Computed properties of Pb4SnSe5 (I4/mmm)

The starting structure is that of Pb4SnS5 (I4/mmm), with S replaced by Se.

How was it computed?
LDA: plane-wave DFT (VASP), gave the structure
PET-OMAD-S: machine-learned potential, relaxed for itself

Computing times, on virtual CPUs of a shared server
Method | k-points | One run
LDA (VASP) | 6×6×6 | 3.5 min on 2 CPUs
r2SCAN (VASP) | 6×6×6 | 15 min on 1 CPU
PET-OMAD-S | n/a | under 1 s on 1 CPU
One run is the wall time to compute the 10-atom cell from scratch, at fixed geometry with those k-points, plus any analysis of its bands, orbitals and charges, which differs between methods.

Where are the atoms?
The crystal is tetragonal (I4/mmm). Its primitive cell in extended XYZ format, in Å:
10
Lattice="0 0 4.2544 -4.2544 0 0 2.1272 -15.0488 2.1272" pbc="T T T"
Se -2.127 0 2.127
Se 0 -9.016 4.254
Se -2.127 -12.102 2.127
Se 0 -2.946 4.254
Se -2.127 -6.032 2.127
Sn 0 0 0
Pb -2.127 -3.006 2.127
Pb 0 -6 4.254
Pb -2.127 -9.048 2.127
Pb 0 -12.043 4.254

Sn has 6 Se at 2.95 to 3.01 Å; Pb has 6 Se at 3.01 to 3.05 Å.

What does the calculation predict?
Formation energy (eV/atom): LDA gives −0.509, PET-OMAD-S gives −0.511
Volume per atom (Å³): LDA gives 27.24, PET-OMAD-S gives 28.04
Bulk modulus (GPa): PET-OMAD-S gives 48

The tight-binding model GFN1-xTB disagrees on the bulk modulus, giving 98 GPa.

What is known of its stability?
At 0 K, PET-OMAD-S finds it unstable, with imaginary vibration at the zone centre (down to 34i cm⁻¹).